Relaxed structures: SrCa3Sn4O12

One point defect at a time was put into SrCa3Sn4O12: O vacancy (site 3 of 8); O vacancy (site 8 of 8). The perfect cell has 40 atoms. Its lattice was held, and the atoms relaxed.

SrCa3Sn4O12 (Pm), relaxed in HSE06:
{"group": "Pm", "cell": {"a": 5.561, "b": 7.94, "c": 5.691, "beta": 90.03}, "sites": [["Ca", "1a", 0.5259, 0, 0.5077], ["Ca", "1b", 0.0225, 0.5, 0.904], ["Ca", "1b", 0.5006, 0.5, 0.4118], ["O", "1a", 0.1097, 0, 0.4389], ["O", "1a", 0.4334, 0, 0.9198], ["O", "1b", 0.6112, 0.5, 0.9993], ["O", "1b", 0.9125, 0.5, 0.4896], ["O", "2c", 0.2106, 0.3017, 0.1598], ["O", "2c", 0.306, 0.3045, 0.6643], ["O", "2c", 0.7085, 0.2001, 0.2572], ["O", "2c", 0.8038, 0.2085, 0.7477], ["Sn", "2c", 0.0105, 0.2519, 0.4559], ["Sn", "2c", 0.5115, 0.2527, 0.9582], ["Sr", "1a", 0.0009, 0, 0.9976]]}

SrCa3Sn4O12 (Pm), relaxed in PBEsol:
{"group": "Pm", "cell": {"a": 5.557, "b": 7.942, "c": 5.706, "beta": 90.06}, "sites": [["Ca", "1a", 0.5279, 0, 0.5109], ["Ca", "1b", 0.024, 0.5, 0.9007], ["Ca", "1b", 0.499, 0.5, 0.4086], ["O", "1a", 0.1159, 0, 0.4358], ["O", "1a", 0.4284, 0, 0.9163], ["O", "1b", 0.6176, 0.5, 0.0032], ["O", "1b", 0.9063, 0.5, 0.4942], ["O", "2c", 0.208, 0.3049, 0.1575], ["O", "2c", 0.3081, 0.3079, 0.6625], ["O", "2c", 0.7057, 0.1974, 0.2593], ["O", "2c", 0.8057, 0.2051, 0.7488], ["Sn", "2c", 0.0106, 0.252, 0.4558], ["Sn", "2c", 0.5115, 0.2528, 0.9581], ["Sr", "1a", 0, 0, 0.0014]]}

SrCa3Sn4O12 (Pm), relaxed in r2SCAN+D3(BJ)-ATM:
{"group": "Pm", "cell": {"a": 5.553, "b": 7.93, "c": 5.688, "beta": 90.05}, "sites": [["Ca", "1a", 0.5263, 0, 0.5089], ["Ca", "1b", 0.0226, 0.5, 0.9026], ["Ca", "1b", 0.5001, 0.5, 0.4107], ["O", "1a", 0.111, 0, 0.4396], ["O", "1a", 0.4333, 0, 0.9198], ["O", "1b", 0.6129, 0.5, 0.9999], ["O", "1b", 0.911, 0.5, 0.4897], ["O", "2c", 0.2096, 0.3025, 0.1588], ["O", "2c", 0.3069, 0.3051, 0.6635], ["O", "2c", 0.7071, 0.1996, 0.2583], ["O", "2c", 0.8045, 0.2085, 0.7482], ["Sn", "2c", 0.0105, 0.252, 0.4557], ["Sn", "2c", 0.5115, 0.2528, 0.9583], ["Sr", "1a", 0.001, 0, 0.9981]]}

A neutral O vacancy (site 3 of 8) in SrCa3Sn4O12 (Pm), 40-atom cell, relaxed in HSE06 (doubtful: the result may have an error that comes from the set-up or the analysis):
39
Lattice="-5.5576 0 -5.6908 5.5638 0 -5.6911 5.5607 -7.9396 -0.0001" pbc="T T T"
O 1.178 -2.394 -10.518
O 3.937 -6.352 -9.905
Ca 2.838 -3.97 -9.039
O 0.575 -0.067 -8.877
Sn 5.621 -5.985 -8.783
Sn 0.042 -2.142 -8.8
O 5.131 -3.97 -8.631
Ca 2.89 -7.938 -8.516
O 1.734 -5.49 -7.593
O 7.282 -5.549 -7.631
O 1.734 -2.45 -7.593
O 4.499 -6.266 -7.11
O -1.048 -1.763 -7.082
O 4.499 -1.673 -7.11
Ca 5.697 -3.97 -6.283
O -3.124 0 -6.165
O 2.437 0 -6.165
Ca 0.13 -3.97 -6.145
Sn 2.858 -5.932 -5.933
Sn 8.413 -5.931 -5.934
Sn -2.709 -2.009 -5.934
Sn 2.858 -2.008 -5.933
Sr 5.578 -7.938 -5.703
O -2.164 -3.97 -5.693
O 3.418 -3.97 -5.66
O 1.18 -5.557 -4.769
O 6.736 -5.545 -4.827
O 1.18 -2.383 -4.769
O 3.909 -6.329 -4.213
O -1.627 -1.588 -4.214
O 3.909 -1.61 -4.213
Ca 2.658 -3.97 -3.392
O 6.132 -7.873 -3.186
Sn 5.6 -5.798 -3.109
Sn 0.057 -1.955 -3.092
Ca -2.673 -0.002 -2.825
O 1.718 -2.39 -1.94
O 4.509 -6.177 -1.391
Sr 0.014 -0.002 -0.012

A neutral O vacancy (site 3 of 8) in SrCa3Sn4O12 (Pm), 40-atom cell, relaxed in PBEsol (doubtful: the result may have an error that comes from the set-up or the analysis):
39
Lattice="-5.5526 0 -5.704 5.5617 0 -5.7071 5.5571 -7.9418 -0.0016" pbc="T T T"
Sr 0.017 0 -11.402
O 1.167 -2.422 -10.558
O 3.919 -6.373 -9.919
Ca 2.825 -3.971 -9.086
O 0.612 -0.066 -8.918
Sn 5.618 -5.983 -8.808
Sn 0.044 -2.129 -8.825
O 5.089 -3.971 -8.625
Ca 2.901 -7.939 -8.517
O 7.289 -5.525 -7.662
O 1.742 -5.46 -7.617
O 1.742 -2.482 -7.617
O 4.505 -6.302 -7.124
O -1.034 -1.739 -7.09
O 4.505 -1.64 -7.124
Ca 5.704 -3.971 -6.318
Ca 0.146 -3.971 -6.192
O -3.153 0.001 -6.198
O 2.404 -0.001 -6.2
Sn 8.408 -5.932 -5.952
Sn 2.858 -5.931 -5.948
Sn -2.707 -2.01 -5.949
Sn 2.858 -2.011 -5.948
O -2.123 -3.971 -5.696
Sr 0.012 0 -5.696
O 3.461 -3.971 -5.643
O 6.72 -5.519 -4.854
O 1.168 -5.524 -4.789
O 1.168 -2.418 -4.789
O 3.892 -6.361 -4.215
O -1.642 -1.569 -4.212
O 3.892 -1.58 -4.215
Ca 2.646 -3.971 -3.417
O 6.164 -7.875 -3.214
Sn 5.597 -5.813 -3.121
Sn 0.056 -1.959 -3.101
Ca -2.661 -0.003 -2.81
O 1.727 -2.417 -1.955
O 4.518 -6.203 -1.386

A neutral O vacancy (site 3 of 8) in SrCa3Sn4O12 (Pm), 40-atom cell, relaxed in r2SCAN (doubtful: the result may have an error that comes from the set-up or the analysis):
39
Lattice="-5.5636 0 -5.6992 5.5708 0 -5.7005 5.5672 -7.9491 -0.0006" pbc="T T T"
O 1.175 -2.401 -10.539
O 3.937 -6.359 -9.917
Ca 2.843 -3.975 -9.059
O 0.58 -0.068 -8.886
Sn 5.629 -5.992 -8.799
Sn 0.041 -2.146 -8.814
O 5.135 -3.975 -8.649
Ca 2.896 -7.945 -8.523
O 7.293 -5.553 -7.645
O 1.74 -5.493 -7.608
O 1.74 -2.456 -7.608
O 4.506 -6.271 -7.121
O -1.047 -1.762 -7.09
O 4.506 -1.678 -7.121
Ca 5.706 -3.975 -6.302
Ca 0.133 -3.975 -6.161
O -3.127 0 -6.174
O 2.44 0 -6.175
Sn 2.862 -5.937 -5.942
Sn 8.422 -5.937 -5.943
Sn -2.712 -2.012 -5.942
Sn 2.862 -2.012 -5.942
Sr 5.585 -7.946 -5.711
O -2.16 -3.975 -5.703
O 3.431 -3.975 -5.664
O 1.179 -5.558 -4.78
O 6.739 -5.548 -4.84
O 1.179 -2.391 -4.78
O 3.908 -6.345 -4.217
O -1.634 -1.59 -4.217
O 3.908 -1.605 -4.217
Ca 2.661 -3.975 -3.4
O 6.144 -7.881 -3.187
Sn 5.604 -5.803 -3.114
Sn 0.058 -1.957 -3.099
Ca -2.674 -0.004 -2.822
O 1.723 -2.396 -1.945
O 4.516 -6.187 -1.391
Sr 0.014 -0.003 -0.011

A neutral O vacancy (site 3 of 8) in SrCa3Sn4O12 (Pm), 40-atom cell, relaxed in r2SCAN+D3(BJ)-ATM (doubtful: the result may have an error that comes from the set-up or the analysis):
39
Lattice="-5.5496 0 -5.6871 5.5573 0 -5.6888 5.5535 -7.9301 -0.0009" pbc="T T T"
O 1.17 -2.397 -10.519
O 3.924 -6.345 -9.894
Ca 2.838 -3.965 -9.041
O 0.579 -0.071 -8.867
Sn 5.616 -5.979 -8.781
Sn 0.039 -2.149 -8.796
O 5.123 -3.965 -8.632
Ca 2.889 -7.926 -8.503
O 1.738 -5.479 -7.595
O 7.279 -5.54 -7.632
O 1.738 -2.451 -7.595
O 4.497 -6.255 -7.105
O -1.042 -1.758 -7.074
O 4.497 -1.675 -7.105
Ca 5.692 -3.965 -6.293
O -3.12 0.001 -6.16
O 2.434 -0.001 -6.161
Ca 0.133 -3.965 -6.15
Sn 2.854 -5.922 -5.93
Sn 8.402 -5.923 -5.931
Sn -2.705 -2.007 -5.929
Sn 2.854 -2.008 -5.93
Sr 5.571 -7.926 -5.698
O -2.153 -3.965 -5.691
O 3.426 -3.965 -5.651
Sr -5.536 -0.004 -5.696
O 1.174 -5.545 -4.772
O 6.719 -5.533 -4.832
O 1.174 -2.385 -4.772
O 3.896 -6.328 -4.205
O -1.633 -1.585 -4.206
O 3.896 -1.602 -4.205
Ca 2.659 -3.965 -3.392
O 6.129 -7.859 -3.179
Sn 5.589 -5.781 -3.109
Sn 0.059 -1.951 -3.093
Ca -2.668 -0.004 -2.814
O 1.721 -2.39 -1.943
O 4.508 -6.172 -1.387

A neutral O vacancy (site 8 of 8) in SrCa3Sn4O12 (Pm), 40-atom cell, relaxed in HSE06:
39
Lattice="-5.5576 0 -5.6908 5.5638 0 -5.6911 5.5607 -7.9396 -0.0001" pbc="T T T"
O 1.17 -2.413 -10.491
O 3.877 -6.354 -9.913
Sn 5.73 -5.87 -8.967
Ca 2.792 -4.023 -9.028
O 0.61 -0.052 -8.88
Sn 0.082 -2.015 -8.798
O 5.043 -3.918 -8.569
Ca -2.588 -0.014 -8.5
O 7.296 -5.485 -7.56
O 1.706 -2.461 -7.592
O 1.646 -5.492 -7.504
O 4.501 -6.243 -7.191
O -1.082 -1.698 -7.12
O 4.446 -1.639 -7.129
Ca 5.695 -4.014 -6.276
Ca 0.094 -3.913 -6.287
O 2.414 -7.926 -6.15
O 2.399 -0.019 -6.15
Sn 2.91 -5.943 -5.956
Sn 8.403 -5.94 -5.917
Sn -2.715 -2.008 -5.912
Sn 2.833 -2.018 -5.926
Sr 5.571 -7.919 -5.754
O -2.147 -3.964 -5.677
Sr 5.557 -0.057 -5.709
O 3.377 -3.987 -5.642
O 6.717 -5.545 -4.756
O 1.171 -2.448 -4.771
O 3.916 -6.354 -4.212
O 3.931 -1.625 -4.221
O -1.616 -1.542 -4.24
Ca 2.838 -3.894 -3.275
O 0.632 0 -3.206
Sn 5.614 -5.959 -3.083
Sn 0.047 -1.984 -3.1
O 5.089 -3.98 -2.898
Ca -2.657 -0.009 -2.791
O 1.697 -2.383 -1.901
O 4.491 -6.289 -1.409

A neutral O vacancy (site 8 of 8) in SrCa3Sn4O12 (Pm), 40-atom cell, relaxed in PBEsol:
39
Lattice="-5.5526 0 -5.704 5.5617 0 -5.7071 5.5571 -7.9418 -0.0016" pbc="T T T"
O 1.154 -2.433 -10.53
O 3.881 -6.376 -9.935
Ca 2.781 -4.01 -9.071
Sn 5.703 -5.882 -8.95
O 0.645 -0.037 -8.923
Sn 0.081 -2.01 -8.822
O 5.015 -3.928 -8.574
Ca 2.976 -7.939 -8.495
O 1.667 -5.467 -7.571
O 7.305 -5.47 -7.608
O 1.717 -2.477 -7.625
O 4.489 -6.266 -7.19
O 4.452 -1.608 -7.153
O -1.059 -1.679 -7.125
Ca 5.696 -4.012 -6.301
Ca 0.095 -3.919 -6.332
O 2.389 -7.941 -6.19
O 2.37 -0.016 -6.188
Sn 2.867 -5.932 -5.945
Sn 8.401 -5.941 -5.939
Sn -2.712 -2.012 -5.93
Sn 2.833 -2.017 -5.942
Sr 5.549 -7.912 -5.742
O -2.115 -3.966 -5.671
Sr 5.55 -0.06 -5.706
O 3.432 -3.972 -5.642
O 6.704 -5.526 -4.796
O 1.169 -2.506 -4.788
O 3.913 -6.383 -4.204
O 3.912 -1.59 -4.217
O -1.625 -1.53 -4.241
Ca 2.831 -3.892 -3.308
O 0.671 -0.007 -3.24
Sn 5.616 -5.961 -3.099
Sn 0.053 -1.99 -3.112
O 5.056 -3.977 -2.894
Ca -2.64 -0.015 -2.783
O 1.703 -2.42 -1.914
O 4.518 -6.293 -1.391

A neutral O vacancy (site 8 of 8) in SrCa3Sn4O12 (Pm), 40-atom cell, relaxed in r2SCAN:
39
Lattice="-5.5636 0 -5.6992 5.5708 0 -5.7005 5.5672 -7.9491 -0.0006" pbc="T T T"
O 1.164 -2.418 -10.509
O 3.9 -6.366 -9.933
Ca 2.797 -4.018 -9.046
Sn 5.72 -5.891 -8.948
O 0.617 -0.039 -8.885
Sn 0.079 -2.015 -8.812
O 5.057 -3.933 -8.596
Ca 2.975 -7.942 -8.496
O 1.661 -5.497 -7.553
O 7.306 -5.497 -7.589
O 1.711 -2.459 -7.609
O 4.484 -6.242 -7.19
O -1.075 -1.705 -7.126
O 4.454 -1.646 -7.146
Ca 5.693 -4.018 -6.286
Ca 0.093 -3.92 -6.307
O -3.146 -0.001 -6.162
O 2.401 -0.015 -6.161
Sn 2.866 -5.94 -5.931
Sn 8.415 -5.947 -5.931
Sn -2.719 -2.015 -5.923
Sn 2.837 -2.017 -5.933
Sr 5.564 -7.919 -5.757
O -2.146 -3.972 -5.689
O 3.403 -3.977 -5.652
Sr 5.567 -0.06 -5.72
O 6.729 -5.549 -4.778
O 1.173 -2.464 -4.782
O 3.936 -6.375 -4.212
O -1.623 -1.555 -4.24
O 3.931 -1.608 -4.22
Ca 2.841 -3.897 -3.289
O 0.642 -0.004 -3.207
Sn 5.626 -5.964 -3.094
Sn 0.053 -1.989 -3.108
O 5.09 -3.983 -2.91
Ca -2.649 -0.012 -2.791
O 1.698 -2.401 -1.905
O 4.504 -6.288 -1.407

A neutral O vacancy (site 8 of 8) in SrCa3Sn4O12 (Pm), 40-atom cell, relaxed in r2SCAN+D3(BJ)-ATM:
39
Lattice="-5.5496 0 -5.6871 5.5573 0 -5.6888 5.5535 -7.9301 -0.0009" pbc="T T T"
O 1.16 -2.414 -10.487
O 3.896 -6.351 -9.914
Ca 2.791 -4.005 -9.028
Sn 5.707 -5.88 -8.927
O 0.617 -0.036 -8.865
Sn 0.077 -2.01 -8.793
O 5.047 -3.927 -8.585
Ca 2.97 -7.916 -8.473
O 7.29 -5.484 -7.58
O 1.709 -2.451 -7.596
O 1.661 -5.484 -7.545
O 4.47 -6.224 -7.172
O -1.072 -1.698 -7.111
O 4.446 -1.645 -7.131
Ca 5.676 -4.009 -6.275
Ca 0.095 -3.916 -6.294
O -3.141 -0.003 -6.148
O 2.395 -0.013 -6.149
Sn 2.845 -5.924 -5.908
Sn 8.396 -5.932 -5.92
Sn -2.713 -2.011 -5.911
Sn 2.83 -2.011 -5.92
Sr 5.548 -7.898 -5.745
O -2.138 -3.964 -5.678
Sr 5.552 -0.061 -5.707
O 3.398 -3.965 -5.639
O 6.713 -5.534 -4.772
O 1.168 -2.46 -4.775
O 3.927 -6.363 -4.2
O -1.62 -1.553 -4.23
O 3.918 -1.599 -4.208
Ca 2.832 -3.889 -3.285
O 0.645 -0.004 -3.202
Sn 5.613 -5.95 -3.089
Sn 0.056 -1.984 -3.103
O 5.074 -3.973 -2.904
Ca -2.642 -0.016 -2.784
O 1.694 -2.4 -1.901
O 4.498 -6.273 -1.401
